Relaxed structures: Co8Pt

One point defect at a time was put into Co8Pt: Co vacancy (next to 10 Co and 2 Pt); O interstitial. The perfect cell has 27 atoms. Its lattice was held, and the atoms relaxed.

A neutral Co vacancy (next to 10 Co and 2 Pt) in Co8Pt (I4/mmm), 27-atom cell, spin-polarized, relaxed in r2SCAN:
{"group": "Fmm2", "cell": {"a": 10.685, "b": 10.746, "c": 10.746}, "sites": [["Co", "4a", 0, 0, 0.6718], ["Co", "8c", 0, 0.1675, 0.1706], ["Co", "8c", 0, 0.1692, 0.8313], ["Co", "8c", 0, 0.1757, 0.5019], ["Co", "8d", 0.1675, 0, 0.8292], ["Co", "8d", 0.1683, 0, 0.1716], ["Co", "16e", 0.1664, 0.1684, 0.6685], ["Co", "16e", 0.1671, 0.1705, 0.3309], ["Co", "16e", 0.1681, 0.17, 0.0008], ["Pt", "4a", 0, 0, 0.0015], ["Pt", "8d", 0.16, 0, 0.4951]]}

A neutral Co vacancy (next to 10 Co and 2 Pt) in Co8Pt (I4/mmm), 27-atom cell, spin-polarized, relaxed in PBEsol:
{"group": "Fmm2", "cell": {"a": 10.59, "b": 10.599, "c": 10.599}, "sites": [["Co", "4a", 0, 0, 0.6745], ["Co", "8c", 0, 0.1666, 0.1715], ["Co", "8c", 0, 0.1709, 0.8308], ["Co", "8c", 0, 0.1791, 0.5036], ["Co", "8d", 0.1675, 0, 0.8281], ["Co", "8d", 0.1694, 0, 0.1715], ["Co", "16e", 0.1661, 0.1692, 0.669], ["Co", "16e", 0.1683, 0.171, 0.3297], ["Co", "16e", 0.1686, 0.1715, 0.0004], ["Pt", "4a", 0, 0, 0.0015], ["Pt", "8d", 0.1586, 0, 0.4952]]}

A neutral O interstitial in Co8Pt (I4/mmm), 27-atom cell, spin-polarized, relaxed in r2SCAN:
{"group": "Imm2", "cell": {"a": 7.599, "b": 10.685, "c": 7.599}, "sites": [["Co", "2b", 0, 0.5, 0.3444], ["Co", "2b", 0, 0.5, 0.6673], ["Co", "4c", 0.1705, 0, 0.4927], ["Co", "4c", 0.1709, 0, 0.1779], ["Co", "4c", 0.1915, 0, 0.8499], ["Co", "4d", 0, 0.1689, 0.3423], ["Co", "4d", 0, 0.1819, 0.6672], ["Co", "8e", 0.1626, 0.333, 0.5063], ["Co", "8e", 0.169, 0.3317, 0.1796], ["Co", "8e", 0.1738, 0.3333, 0.835], ["O", "2a", 0, 0, 0.6797], ["Pt", "2b", 0, 0.5, 0.0079], ["Pt", "4d", 0, 0.1673, 0.0066]]}

A neutral O interstitial in Co8Pt (I4/mmm), 27-atom cell, spin-polarized, relaxed in PBEsol:
{"group": "Imm2", "cell": {"a": 7.494, "b": 10.59, "c": 7.494}, "sites": [["Co", "2b", 0, 0.5, 0.3462], ["Co", "2b", 0, 0.5, 0.6674], ["Co", "4c", 0.17, 0, 0.4942], ["Co", "4c", 0.1733, 0, 0.1775], ["Co", "4c", 0.1891, 0, 0.8471], ["Co", "4d", 0, 0.1693, 0.3425], ["Co", "4d", 0, 0.1794, 0.6665], ["Co", "8e", 0.1617, 0.3333, 0.5071], ["Co", "8e", 0.1689, 0.3318, 0.1807], ["Co", "8e", 0.1735, 0.3334, 0.8342], ["O", "2a", 0, 0, 0.6777], ["Pt", "2b", 0, 0.5, 0.0075], ["Pt", "4d", 0, 0.1673, 0.0071]]}
